Ni4CuAl3 (P4/mmm)

This crystal was derived from Ni4ZnAl3 (P4/mmm; itself made from NiAl by substitution) by replacing Zn by Cu.

How was it computed?
VASP relaxed the cell in PBEsol, with PBE PAW potentials (Al, Ni, Cu), a 500 eV cutoff, Gaussian smearing of 0.1 eV. A copy was also relaxed with the machine-learned potential PET-OMat-S.

Computing times, on virtual CPUs of a shared server
Method | k-points | One run
PBEsol (VASP) | 6×6×12 | 2.4 min on 1 CPU
PET-OMat-S | n/a | under 1 s on 1 CPU
One run is the wall time to compute the 8-atom cell from scratch, at fixed geometry with those k-points, plus any analysis of its bands, orbitals and charges, which differs between methods.

The density of states is a broadened average over interpolated bands, and can be 20% or more from the value at the Fermi level itself. The properties listed below are for a state with no moment on Ni.

Where are the atoms?
The crystal is tetragonal, P4/mmm (No. 123), with a = 5.620 Å, c = 2.906 Å. Its sites are Al 2e (0, 1/2, 1/2), 1d (1/2, 1/2, 1/2); Ni 4j (0.251, 0.251, 0); Cu 1b (0, 0, 1/2).

What does the calculation predict?
Formation energy (eV/atom): PBEsol gives −0.529, PET-OMat-S gives −0.513
Volume per atom (Å³): PBEsol gives 11.48, PET-OMat-S gives 11.79
Bulk modulus (GPa): PET-OMat-S gives 164
Density of states at E_F (states/eV per atom): PBEsol gives 0.50

It has no band gap in PBEsol, and the states at the Fermi level are mainly Ni d.

What is known of its stability?
At 0 K, PET-OMat-S finds no imaginary vibration in a supercell of 16 atoms.